Relaxed structures: Ba3Pd4Zn4

In Ba3Pd4Zn4, one Zn atom in 12 was replaced by In or Au. All runs used one cell of 33 atoms, in which the atoms and the lattice relaxed.

Ba3Pd4Zn4 (I-42m), relaxed in r2SCAN:
{"group": "I-42m", "cell": {"a": 8.014, "c": 8.002}, "sites": [["Ba", "2b", 0, 0, 0.5], ["Ba", "4c", 0, 0.5, 0], ["Pd", "8i", 0.1267, 0.1267, 0.1269], ["Zn", "8i", 0.1921, 0.1921, 0.8077]]}

Ba3Pd4Zn4 (I-42m), relaxed in PBEsol:
{"group": "I-42m", "cell": {"a": 7.929, "c": 7.916}, "sites": [["Ba", "2b", 0, 0, 0.5], ["Ba", "4c", 0, 0.5, 0], ["Pd", "8i", 0.1258, 0.1258, 0.8739], ["Zn", "8i", 0.1929, 0.1929, 0.1929]]}

In substituting for Zn in Ba3Pd4Zn4 (I-42m), 1 in 12, relaxed in r2SCAN:
33
Lattice="0.0114 -8.0444 -0.0139 -0.0114 0.0139 8.0444 -12.066 -3.9981 4.0323" pbc="T T T"
Pd -0.926 -7.097 0.934
Zn -1.543 -1.556 1.53
In -2.441 -5.584 2.446
Zn -5.587 -2.46 2.492
Pd -5.094 -5.016 3.014
Pd -3.02 -2.936 3.013
Ba -8.048 -8.02 4.019
Ba -8.065 -4 4.031
Ba -4.094 -8.063 4.101
Pd -11.018 -5.049 5.034
Pd -5.071 -2.981 5.049
Pd -3.02 -5.018 5.094
Zn -10.505 -10.5 5.56
Zn -5.587 -5.538 5.571
Zn -2.474 -2.473 5.557
Zn -6.505 -9.56 6.501
Zn -9.562 -6.479 6.494
Zn -1.543 -6.5 6.474
Pd -9.061 -9.042 7.019
Pd -7.024 -7.003 7.028
Pd -1.008 -1.03 7.001
Ba -12.067 -4.004 8.048
Ba -4.106 -3.916 8.012
Ba -11.999 -7.956 8.105
Ba -4.026 -8.009 8.052
Ba -8.059 -3.998 8.055
Pd -7.024 -9.033 9.058
Pd -9.055 -6.995 9.066
Zn -9.562 -9.567 9.581
Zn -6.499 -6.473 9.587
Zn -10.518 -5.543 10.518
Pd -11.018 -11.027 11.012
Ba -12.067 -8.013 12.057

In substituting for Zn in Ba3Pd4Zn4 (I-42m), 1 in 12, relaxed in PBEsol:
33
Lattice="0.0155 -7.9582 -0.0176 -0.0155 0.0176 7.9582 -11.9367 -3.9471 3.9935" pbc="T T T"
Pd -0.913 -7.024 0.916
Zn -1.529 -1.554 1.516
In -2.41 -5.526 2.414
Zn -5.534 -2.42 2.46
Pd -5.032 -4.945 2.996
Pd -3.001 -2.909 2.992
Ba -7.958 -7.926 3.977
Ba -7.975 -3.95 3.99
Ba -4.051 -7.971 4.055
Pd -10.907 -4.98 4.973
Pd -3.001 -4.949 5.032
Pd -5.011 -2.945 4.995
Zn -10.38 -10.378 5.504
Zn -5.534 -5.48 5.52
Zn -2.445 -2.433 5.507
Zn -6.43 -9.455 6.426
Zn -9.467 -6.395 6.421
Zn -1.529 -6.425 6.386
Pd -0.99 -1.009 6.931
Pd -8.959 -8.929 6.952
Pd -6.956 -6.927 6.963
Ba -4.067 -3.868 7.928
Ba -11.874 -7.859 8.023
Ba -3.978 -7.923 7.959
Ba -11.935 -3.955 7.96
Ba -7.973 -3.946 7.973
Pd -6.956 -8.918 8.954
Pd -8.952 -6.918 8.963
Zn -9.467 -9.46 9.486
Zn -6.418 -6.391 9.49
Zn -10.4 -5.481 10.4
Pd -10.907 -10.908 10.901
Ba -11.935 -7.922 11.926

In substituting for Zn in Ba3Pd4Zn4 (I-42m), 1 in 12, relaxed in HSE06:
33
Lattice="0.0091 -8.0987 -0.012 -0.0091 0.012 8.0987 -12.1461 -4.0297 4.057" pbc="T T T"
Pd -0.942 -7.14 0.947
Zn -1.558 -1.565 1.546
In -2.458 -5.624 2.463
Zn -5.626 -2.482 2.506
Pd -5.117 -5.055 3.032
Pd -3.037 -2.971 3.031
Ba -8.102 -8.077 4.048
Ba -0.008 0 4.045
Ba -4.113 -8.12 4.116
Ba -8.125 -4.03 4.057
Pd -11.096 -5.082 5.064
Pd -3.037 -5.056 5.115
Pd -5.099 -3.008 5.079
Zn -10.583 -10.57 5.603
Zn -5.626 -5.58 5.605
Zn -2.486 -2.491 5.595
Zn -6.541 -9.629 6.544
Zn -9.626 -6.521 6.535
Zn -1.558 -6.54 6.522
Pd -9.119 -9.105 7.069
Pd -7.073 -7.056 7.078
Pd -1.011 -1.034 7.052
Ba -4.054 -8.063 8.111
Ba -12.075 -8.024 8.15
Ba -8.111 -4.026 8.108
Ba -4.122 -3.959 8.065
Ba -0.008 -4.041 8.087
Pd -7.073 -9.096 9.117
Pd -9.112 -7.049 9.124
Zn -9.626 -9.638 9.652
Zn -6.538 -6.519 9.655
Zn -10.591 -5.59 10.584
Pd -11.096 -11.11 11.092

Au substituting for Zn in Ba3Pd4Zn4 (I-42m), 1 in 12, relaxed in r2SCAN:
33
Lattice="0.0816 -8.0339 -0.0882 -0.0816 0.0882 8.0339 -12.0296 -3.8502 4.0955" pbc="T T T"
Pd -0.82 -7.117 0.828
Zn -1.507 -1.613 1.46
Au -2.371 -5.565 2.381
Zn -5.56 -2.304 2.559
Pd -5.082 -4.872 3.074
Pd -3.048 -2.805 3.068
Ba -0.066 0.031 3.906
Ba -7.995 -7.939 4.025
Ba -0.065 -3.975 3.971
Ba -8.014 -3.946 3.999
Ba -3.995 -7.836 4.069
Pd -10.976 -4.943 5.032
Pd -3.048 -4.877 5.14
Pd -5.092 -2.844 5.102
Zn -10.332 -10.417 5.474
Zn -5.56 -5.387 5.642
Zn -2.528 -2.368 5.578
Zn -1.507 -6.486 6.333
Zn -6.413 -9.39 6.502
Zn -9.552 -6.357 6.506
Pd -9.038 -8.891 7
Pd -7.01 -6.86 7.04
Pd -1.054 -0.969 6.977
Ba -0.066 -4.04 7.976
Ba -8.077 -3.833 8.04
Ba -3.969 -7.781 8.11
Ba -4.077 -3.788 8.144
Pd -7.01 -8.851 9.032
Pd -9.066 -6.836 9.056
Zn -9.552 -9.385 9.534
Zn -6.534 -6.291 9.601
Zn -10.566 -5.401 10.491
Pd -10.976 -10.86 10.949

Au substituting for Zn in Ba3Pd4Zn4 (I-42m), 1 in 12, relaxed in PBEsol:
33
Lattice="0.0733 -7.9466 -0.0801 -0.0733 0.0801 7.9466 -11.9016 -3.823 4.0435" pbc="T T T"
Pd -0.832 -7.037 0.829
Zn -1.501 -1.598 1.461
Au -2.343 -5.501 2.366
Zn -5.506 -2.286 2.52
Pd -5.017 -4.823 3.043
Pd -3.018 -2.806 3.037
Ba 0.011 -7.907 3.791
Ba -0.059 -3.927 3.94
Ba -7.909 -7.861 3.976
Ba -3.95 -7.76 4.007
Ba -7.93 -3.911 3.956
Pd -10.869 -4.892 4.968
Pd -5.027 -2.831 5.036
Pd -3.018 -4.829 5.06
Zn -10.228 -10.309 5.424
Zn -2.503 -2.34 5.526
Zn -5.506 -5.347 5.581
Zn -1.501 -6.405 6.268
Zn -6.351 -9.311 6.422
Zn -9.457 -6.295 6.426
Pd -8.933 -8.803 6.93
Pd -1.029 -0.959 6.907
Pd -6.942 -6.804 6.968
Ba -0.062 -3.995 7.906
Ba -3.927 -7.729 8.004
Ba -7.983 -3.81 7.952
Ba -4.023 -3.78 8.053
Pd -6.942 -8.765 8.929
Pd -8.958 -6.783 8.95
Zn -9.457 -9.307 9.438
Zn -6.444 -6.235 9.498
Zn -10.44 -5.362 10.371
Pd -10.869 -10.765 10.841

Au substituting for Zn in Ba3Pd4Zn4 (I-42m), 1 in 12, relaxed in HSE06:
33
Lattice="0.0867 -8.0926 -0.095 -0.0867 0.095 8.0926 -12.1074 -3.8684 4.1292" pbc="T T T"
Pd -0.824 -7.17 0.828
Zn -1.516 -1.631 1.462
Au -2.377 -5.599 2.398
Zn -5.595 -2.303 2.588
Pd -5.107 -4.899 3.099
Pd -3.068 -2.826 3.091
Ba -0.07 0.035 3.92
Ba -8.066 -3.98 4.018
Ba -0.072 -4.001 3.996
Ba -8.047 -7.999 4.057
Ba -4.017 -7.869 4.101
Pd -11.048 -4.969 5.063
Pd -5.129 -2.859 5.139
Pd -3.068 -4.906 5.171
Zn -10.388 -10.489 5.506
Zn -2.555 -2.376 5.622
Zn -5.595 -5.409 5.694
Zn -1.516 -6.535 6.367
Zn -6.442 -9.445 6.55
Zn -9.617 -6.391 6.554
Pd -1.061 -0.973 7.025
Pd -9.095 -8.944 7.051
Pd -7.056 -6.903 7.093
Ba -0.07 -4.078 8.033
Ba -8.134 -3.845 8.092
Ba -3.99 -7.816 8.18
Ba -4.103 -3.802 8.221
Pd -7.056 -8.902 9.092
Pd -9.122 -6.876 9.119
Zn -9.617 -9.441 9.604
Zn -6.582 -6.321 9.674
Zn -10.644 -5.437 10.558
Pd -11.048 -10.933 11.027
